Relaxed structures: Cs2TlInF6

In Cs2TlInF6, every Tl atom was replaced by K or Ag. Each began in the structure of Cs2TlInF6, and the atoms and the lattice relaxed within its symmetry.

Cs2TlInF6 (Fm-3m), relaxed in HSE06 (VASP):
{"group": "Fm-3m", "cell": {"a": 9.554}, "sites": [["Cs", "8c", 0.25, 0.25, 0.25], ["F", "24e", 0, 0, 0.2814], ["In", "4b", 0, 0, 0.5], ["Tl", "4a", 0, 0, 0]]}

Cs2TlInF6 (Fm-3m), relaxed in r2SCAN (VASP):
{"group": "Fm-3m", "cell": {"a": 9.454}, "sites": [["Cs", "8c", 0.25, 0.25, 0.25], ["F", "24e", 0, 0, 0.2794], ["In", "4b", 0, 0, 0.5], ["Tl", "4a", 0, 0, 0]]}

Cs2TlInF6 (Fm-3m), relaxed in OFR2 (VASP):
{"group": "Fm-3m", "cell": {"a": 9.386}, "sites": [["Cs", "8c", 0.25, 0.25, 0.25], ["F", "24e", 0, 0, 0.278], ["In", "4b", 0, 0, 0.5], ["Tl", "4a", 0, 0, 0]]}

Cs2KInF6 (Fm-3m), relaxed in HSE06 (VASP):
{"group": "Fm-3m", "cell": {"a": 9.352}, "sites": [["Cs", "8c", 0.25, 0.25, 0.25], ["F", "24e", 0, 0, 0.2767], ["In", "4b", 0, 0, 0.5], ["K", "4a", 0, 0, 0]]}

Cs2KInF6 (Fm-3m), relaxed in LDA (GPAW):
{"group": "Fm-3m", "cell": {"a": 9.001}, "sites": [["Cs", "8c", 0.25, 0.25, 0.25], ["F", "24e", 0, 0, 0.2718], ["In", "4b", 0, 0, 0.5], ["K", "4a", 0, 0, 0]]}

Cs2KInF6 (Fm-3m), relaxed in OFR2 (VASP):
{"group": "Fm-3m", "cell": {"a": 9.197}, "sites": [["Cs", "8c", 0.25, 0.25, 0.25], ["F", "24e", 0, 0, 0.2734], ["In", "4b", 0, 0, 0.5], ["K", "4a", 0, 0, 0]]}

Cs2AgInF6 (Fm-3m), relaxed in HSE06 (VASP):
{"group": "Fm-3m", "cell": {"a": 9.153}, "sites": [["Ag", "4a", 0, 0, 0], ["Cs", "8c", 0.25, 0.25, 0.25], ["F", "24e", 0, 0, 0.2716], ["In", "4b", 0, 0, 0.5]]}

Cs2AgInF6 (Fm-3m), relaxed in LDA (GPAW):
{"group": "Fm-3m", "cell": {"a": 8.817}, "sites": [["Ag", "4a", 0, 0, 0], ["Cs", "8c", 0.25, 0.25, 0.25], ["F", "24e", 0, 0, 0.2662], ["In", "4b", 0, 0, 0.5]]}

Cs2AgInF6 (Fm-3m), relaxed in OFR2 (VASP):
{"group": "Fm-3m", "cell": {"a": 8.994}, "sites": [["Ag", "4a", 0, 0, 0], ["Cs", "8c", 0.25, 0.25, 0.25], ["F", "24e", 0, 0, 0.2677], ["In", "4b", 0, 0, 0.5]]}
